Relaxed structures: CaFeO2Cl

In CaFeO2Cl, one Ca atom in 6 was replaced by Na, Sc or Ag. All runs used one cell of 30 atoms, in which the atoms and the lattice relaxed.

CaFeO2Cl (C2/m), spin-polarized, not the ground state, relaxed in r2SCAN:
{"group": "C2/m", "cell": {"a": 10.061, "b": 3.821, "c": 8.744, "beta": 103.73}, "sites": [["Ca", "4i", 0.1084, 0, 0.2934], ["Cl", "4i", 0.1647, 0, 0.625], ["Fe", "4i", 0.1383, 0.5, 0.9988], ["O", "4i", 0.0227, 0.5, 0.1619], ["O", "4i", 0.1857, 0, 0.0602]]}

CaFeO2Cl (C2/m), spin-polarized, not the ground state, relaxed in PBEsol:
{"group": "C2/m", "cell": {"a": 9.636, "b": 3.775, "c": 8.771, "beta": 103.44}, "sites": [["Ca", "4i", 0.1043, 0, 0.2918], ["Cl", "4i", 0.165, 0, 0.6225], ["Fe", "4i", 0.1426, 0.5, 0.0163], ["O", "4i", 0.0223, 0.5, 0.1604], ["O", "4i", 0.1795, 0, 0.0498]]}

Na substituting for Ca in CaFeO2Cl (C2/m), 1 in 6, spin-polarized, not the ground state, relaxed in r2SCAN:
30
Lattice="4.9979 -5.7271 -0.0087 -4.9979 -5.7271 0.0087 2.0515 0 -8.4576" pbc="T T T"
Fe 3.431 -5.727 -8.455
Fe 3.44 -9.558 -8.382
Fe 3.44 -1.897 -8.382
O -1.308 -5.727 -8.155
O 3.768 -7.652 -7.993
O 3.768 -3.803 -7.993
O 1.996 -9.523 -7.131
O 1.94 -5.727 -7.107
O 1.996 -1.931 -7.131
Ca 2.532 -7.644 -5.938
Na -2.501 -5.727 -5.906
Ca 2.532 -3.81 -5.938
Cl -0.305 -7.672 -5.316
Cl 4.564 -5.727 -5.293
Cl -0.305 -3.783 -5.316
Cl 2.429 -7.631 -3.127
Cl -2.566 -5.727 -3.133
Cl 2.429 -3.823 -3.127
Ca -0.496 -7.632 -2.52
Ca 4.607 -5.727 -2.479
Ca -0.496 -3.822 -2.52
O 0.091 -5.727 -1.371
O 0.109 -9.507 -1.344
O 0.109 -1.947 -1.344
O -1.783 -7.637 -0.465
O 3.266 -5.727 -0.503
O -1.783 -3.817 -0.465
Fe -1.371 -9.56 -0.004
Fe -1.388 -5.727 -0.023
Fe -1.371 -1.894 -0.004

Na substituting for Ca in CaFeO2Cl (C2/m), 1 in 6, spin-polarized, not the ground state, relaxed in PBEsol:
30
Lattice="4.808 -5.5803 -0.0216 -4.808 -5.5803 0.0216 1.9951 0 -8.6401" pbc="T T T"
Fe 3.318 -9.311 -8.473
Fe 3.315 -5.58 -8.48
Fe 3.318 -1.85 -8.473
O 3.686 -7.445 -8.163
O -1.126 -5.58 -8.194
O 3.686 -3.715 -8.163
O 1.897 -9.268 -7.317
O 1.883 -5.58 -7.288
O 1.897 -1.893 -7.317
Ca 2.422 -7.46 -6.07
Ca 2.422 -3.701 -6.07
Na -2.408 -5.58 -6.012
Cl -0.305 -7.509 -5.356
Cl 4.395 -5.58 -5.372
Cl -0.305 -3.651 -5.356
Cl 2.328 -7.434 -3.234
Cl -2.468 -5.58 -3.199
Cl 2.328 -3.726 -3.234
Ca -0.448 -7.435 -2.571
Ca 4.399 -5.58 -2.589
Ca -0.448 -3.725 -2.571
O 0.108 -9.293 -1.374
O 0.118 -5.58 -1.371
O 0.108 -1.868 -1.374
O -1.679 -7.44 -0.48
O 3.125 -5.58 -0.513
O -1.679 -3.721 -0.48
Fe -1.316 -9.306 -0.164
Fe -1.33 -5.58 -0.18
Fe -1.316 -1.855 -0.164

Sc substituting for Ca in CaFeO2Cl (C2/m), 1 in 6, spin-polarized, not the ground state, relaxed in r2SCAN:
30
Lattice="5.0742 -5.6689 -0.0125 -5.0741 -5.6688 0.0128 2.091 0.0003 -8.3986" pbc="T T T"
Fe 3.463 -5.662 -8.392
Fe 0.678 -9.469 -8.328
Fe 0.699 -5.662 -8.343
Fe 0.677 -1.856 -8.327
O 3.813 -7.564 -7.86
O 3.813 -3.76 -7.861
O -1.215 -5.663 -7.79
O 1.972 -5.662 -6.982
O 1.99 -9.621 -6.911
O 1.989 -1.704 -6.912
Sc -2.354 -5.662 -6.109
Ca 2.572 -7.577 -5.901
Ca 2.573 -3.747 -5.901
Cl -0.381 -7.489 -5.274
Cl 4.651 -5.662 -5.251
Cl -0.381 -3.835 -5.274
Cl -2.617 -5.662 -3.434
Cl 2.404 -7.581 -3.135
Cl 2.403 -3.744 -3.136
Ca 4.504 -5.662 -2.478
Ca -0.521 -7.567 -2.449
Ca -0.521 -3.758 -2.45
O 0.07 -5.662 -1.359
O 0.085 -9.468 -1.348
O 0.085 -1.858 -1.348
O -1.759 -7.552 -0.466
O 3.264 -5.663 -0.502
O -1.759 -3.772 -0.466
Fe 1.405 -9.417 -0.024
Fe 1.407 -1.908 -0.025

Sc substituting for Ca in CaFeO2Cl (C2/m), 1 in 6, spin-polarized, not the ground state, relaxed in PBEsol:
30
Lattice="4.8274 -5.6638 -0.0194 -4.8274 -5.6638 0.0192 2.0004 -0.0001 -8.3981" pbc="T T T"
Fe 3.296 -9.419 -8.331
Fe 3.296 -1.896 -8.331
Fe 3.389 -5.658 -8.177
O 3.596 -7.52 -7.936
O 3.596 -3.795 -7.937
O -1.132 -5.658 -7.8
O 1.938 -5.657 -6.961
O 1.838 -9.612 -6.937
O 1.838 -1.703 -6.935
Sc -2.336 -5.657 -6.115
Ca 2.373 -7.612 -5.935
Ca 2.374 -3.703 -5.935
Cl 4.515 -5.658 -5.3
Cl -0.401 -7.464 -5.241
Cl -0.401 -3.852 -5.241
Cl -2.488 -5.657 -3.356
Cl 2.315 -7.575 -3.165
Cl 2.315 -3.74 -3.165
Ca 4.363 -5.657 -2.551
Ca -0.44 -7.525 -2.405
Ca -0.44 -3.79 -2.405
O 0.07 -9.473 -1.363
O 0.07 -1.841 -1.363
O 0.112 -5.657 -1.327
O 3.163 -5.658 -0.506
O -1.565 -7.611 -0.324
O -1.566 -3.703 -0.324
Fe -1.411 -9.477 -0.133
Fe -1.41 -1.838 -0.132
Fe -1.289 -5.658 -0.012

Ag substituting for Ca in CaFeO2Cl (C2/m), 1 in 6, spin-polarized, not the ground state, relaxed in r2SCAN:
30
Lattice="5.0104 -5.7171 -0.0101 -5.0104 -5.7171 0.0101 2.0592 0 -8.4559" pbc="T T T"
Fe 3.442 -5.717 -8.452
Fe 3.461 -9.544 -8.392
Fe 3.461 -1.89 -8.392
O -1.303 -5.717 -8.232
O 3.78 -7.643 -7.994
O 3.78 -3.791 -7.994
O 2.015 -9.533 -7.132
O 1.955 -5.717 -7.104
O 2.015 -1.901 -7.132
Ca 2.539 -7.648 -5.935
Ca 2.539 -3.786 -5.935
Ag -2.649 -5.717 -5.763
Cl -0.282 -7.685 -5.319
Cl 4.546 -5.717 -5.28
Cl -0.282 -3.75 -5.319
Cl -2.563 -5.717 -3.159
Cl 2.439 -7.625 -3.123
Cl 2.439 -3.809 -3.123
Ca -0.483 -7.624 -2.526
Ca 4.61 -5.717 -2.472
Ca -0.483 -3.811 -2.526
O 0.094 -5.717 -1.374
O 0.11 -9.489 -1.348
O 0.11 -1.945 -1.348
O -1.775 -7.628 -0.462
O 3.269 -5.717 -0.507
O -1.775 -3.807 -0.462
Fe -1.371 -9.546 -0.005
Fe -1.379 -5.717 -0.024
Fe -1.371 -1.888 -0.005

Ag substituting for Ca in CaFeO2Cl (C2/m), 1 in 6, spin-polarized, not the ground state, relaxed in PBEsol:
30
Lattice="4.816 -5.5545 -0.0283 -4.816 -5.5545 0.0283 2.0095 0 -8.6324" pbc="T T T"
Fe 3.341 -9.272 -8.473
Fe 3.344 -5.555 -8.462
Fe 3.341 -1.837 -8.473
O -1.095 -5.555 -8.239
O 3.705 -7.415 -8.147
O 3.705 -3.694 -8.147
O 1.919 -9.284 -7.303
O 1.91 -5.555 -7.281
O 1.919 -1.825 -7.303
Ca 2.427 -7.457 -6.063
Ca 2.427 -3.652 -6.063
Ag -2.549 -5.555 -5.846
Cl -0.296 -7.439 -5.362
Cl 4.393 -5.555 -5.371
Cl -0.296 -3.67 -5.362
Cl 2.337 -7.412 -3.239
Cl -2.472 -5.555 -3.23
Cl 2.337 -3.697 -3.239
Ca -0.433 -7.403 -2.577
Ca 4.397 -5.555 -2.594
Ca -0.433 -3.706 -2.577
O 0.112 -9.252 -1.377
O 0.137 -5.555 -1.377
O 0.112 -1.857 -1.377
O -1.668 -7.409 -0.476
O 3.126 -5.555 -0.534
O -1.668 -3.7 -0.476
Fe -1.314 -9.269 -0.166
Fe -1.306 -5.555 -0.185
Fe -1.314 -1.84 -0.166
